Relaxed structures: Nb2Mo3

Films of Nb2Mo3 were cut with (001), (010), (100) or (110) faces. Each has the bulk's composition, and bare surfaces. Indices refer to the conventional cell of the ordered crystal (C2/m). On the cubic axes of the simpler crystal in which Nb and Mo aren't told apart, (001) is of the type {433}, (010) is of the type {110}, (100) is of the type {211} and (110) is of the type {321}. The in-plane lattice was held at the bulk's, and all atoms relaxed.

The (001) surface of Nb2Mo3 (C2/m), 13.7 Å film, relaxed in r2SCAN:
25
Lattice="6.9726 0.0034 0 -1.4648 4.2723 0 0 0 26.1334" pbc="T T F"
Nb 4.73 1.622 6.648
Mo 2.196 0.753 7.231
Mo 5.075 4.127 7.649
Mo 2.563 3.266 8.099
Nb -0.004 2.386 8.515
Nb 4.387 1.504 9.235
Mo 1.848 0.633 9.738
Mo 4.787 4.028 10.296
Mo 2.162 3.129 10.841
Nb -0.345 2.269 11.388
Nb 4.017 1.377 11.974
Mo 1.462 0.501 12.548
Mo 4.391 3.893 13.067
Mo 1.813 3.009 13.586
Nb 6.231 2.136 14.159
Nb 3.62 1.241 14.745
Mo 1.113 0.382 15.293
Mo 3.996 3.757 15.838
Mo 1.427 2.877 16.395
Nb 5.86 2.009 16.898
Nb 3.279 1.124 17.619
Mo 0.712 0.244 18.035
Mo 3.708 3.658 18.485
Mo 1.079 2.757 18.902
Nb 5.518 1.892 19.485

The (001) surface of Nb2Mo3 (C2/m), 13.7 Å film, relaxed in PBEsol:
25
Lattice="6.9163 0 0 -1.455 4.2438 0 0 0 26.1334" pbc="T T F"
Nb 4.681 1.605 6.694
Mo 2.179 0.747 7.273
Mo 5.03 4.096 7.685
Mo 2.538 3.242 8.137
Nb -0.01 2.368 8.552
Nb 4.349 1.491 9.268
Mo 1.829 0.627 9.767
Mo 4.744 3.998 10.32
Mo 2.143 3.106 10.862
Nb -0.346 2.253 11.402
Nb 3.983 1.366 11.982
Mo 1.449 0.497 12.545
Mo 4.354 3.864 13.067
Mo 1.797 2.988 13.588
Nb 6.18 2.119 14.151
Nb 3.593 1.232 14.731
Mo 1.104 0.378 15.271
Mo 3.964 3.73 15.813
Mo 1.418 2.857 16.366
Nb 5.814 1.994 16.866
Nb 3.256 1.116 17.581
Mo 0.708 0.243 17.996
Mo 3.678 3.632 18.449
Mo 1.068 2.738 18.861
Nb 5.482 1.88 19.439

The (010) surface of Nb2Mo3 (C2/m), 13.5 Å film, relaxed in r2SCAN:
30
Lattice="13.0915 0.0091 0 -0.1964 2.7821 0 0 0 24.2157" pbc="T T F"
Nb 11.681 0.837 6.448
Nb 1.214 1.954 6.448
Mo 3.917 0.293 6.59
Mo 6.448 1.396 6.591
Mo 8.978 2.498 6.59
Mo 0 0 8.659
Nb 7.831 0.574 8.745
Mo 2.542 1.089 8.695
Mo 10.353 1.702 8.695
Nb 5.064 2.217 8.745
Mo 3.889 0.296 10.994
Nb 11.711 0.828 10.958
Mo 6.448 1.396 11.014
Nb 1.184 1.963 10.958
Mo 9.006 2.495 10.994
Mo 0 0 13.201
Mo 2.558 1.099 13.221
Mo 10.337 1.692 13.221
Nb 7.828 0.577 13.257
Nb 5.067 2.215 13.257
Mo 3.905 0.307 15.521
Nb 11.708 0.831 15.471
Nb 1.187 1.961 15.471
Mo 8.99 2.485 15.521
Mo 6.448 1.396 15.557
Mo 0 0 17.625
Mo 2.531 1.102 17.626
Mo 10.364 1.689 17.626
Nb 7.858 0.567 17.768
Nb 5.037 2.224 17.768

The (010) surface of Nb2Mo3 (C2/m), 13.5 Å film, relaxed in PBEsol:
30
Lattice="12.987 0 0 -0.1968 2.7608 0 0 0 24.2157" pbc="T T F"
Nb 11.585 0.827 6.497
Nb 1.205 1.934 6.497
Mo 3.889 0.282 6.623
Mo 6.395 1.38 6.625
Mo 8.901 2.479 6.623
Mo 0 0 8.687
Mo 2.52 1.083 8.721
Mo 10.271 1.678 8.721
Nb 7.768 0.563 8.768
Nb 5.023 2.198 8.768
Mo 3.86 0.288 11.001
Nb 11.617 0.816 10.967
Mo 6.395 1.38 11.02
Nb 1.174 1.945 10.967
Mo 8.93 2.473 11.001
Mo 0 0 13.196
Nb 7.766 0.564 13.249
Mo 2.535 1.093 13.215
Mo 10.256 1.668 13.215
Nb 5.025 2.197 13.249
Nb 11.615 0.817 15.448
Nb 1.176 1.944 15.448
Mo 3.875 0.298 15.495
Mo 6.395 1.38 15.528
Mo 8.915 2.463 15.495
Mo 0 0 17.59
Mo 2.506 1.098 17.592
Mo 10.285 1.662 17.592
Nb 7.797 0.553 17.719
Nb 4.993 2.207 17.719

The (110) surface of Nb2Mo3 (C2/m), 12.7 Å film, relaxed in r2SCAN:
15
Lattice="2.789 -0.0018 0 -0.9337 6.9099 0 0 0 24.8593" pbc="T T F"
Nb 0.985 0.526 6.634
Mo 0.037 2.963 7.379
Mo 1.865 5.399 8.143
Mo 1.875 0.99 9.007
Nb 0.946 3.444 9.846
Nb 0.001 5.938 10.73
Mo -0.016 1.474 11.587
Mo 1.857 3.948 12.43
Mo 0.942 6.425 13.272
Nb 0.925 1.96 14.129
Nb -0.02 4.455 15.013
Mo 1.839 6.907 15.852
Mo 1.849 2.498 16.717
Mo 0.889 4.935 17.48
Nb 0.874 0.463 18.225

The (110) surface of Nb2Mo3 (C2/m), 12.7 Å film, relaxed in PBEsol:
15
Lattice="2.7678 0 0 -0.9223 6.8545 0 0 0 24.8593" pbc="T T F"
Nb 0.971 0.528 6.672
Mo 0.035 2.94 7.415
Mo 1.85 5.361 8.169
Mo 1.859 0.984 9.035
Nb 0.938 3.421 9.868
Nb 0.004 5.892 10.74
Mo -0.012 1.464 11.592
Mo 1.846 3.918 12.43
Mo 0.935 6.372 13.267
Nb 0.919 1.945 14.119
Nb -0.015 4.416 14.991
Mo 1.832 6.852 15.824
Mo 1.841 2.476 16.69
Mo 0.888 4.896 17.445
Nb 0.875 0.454 18.187
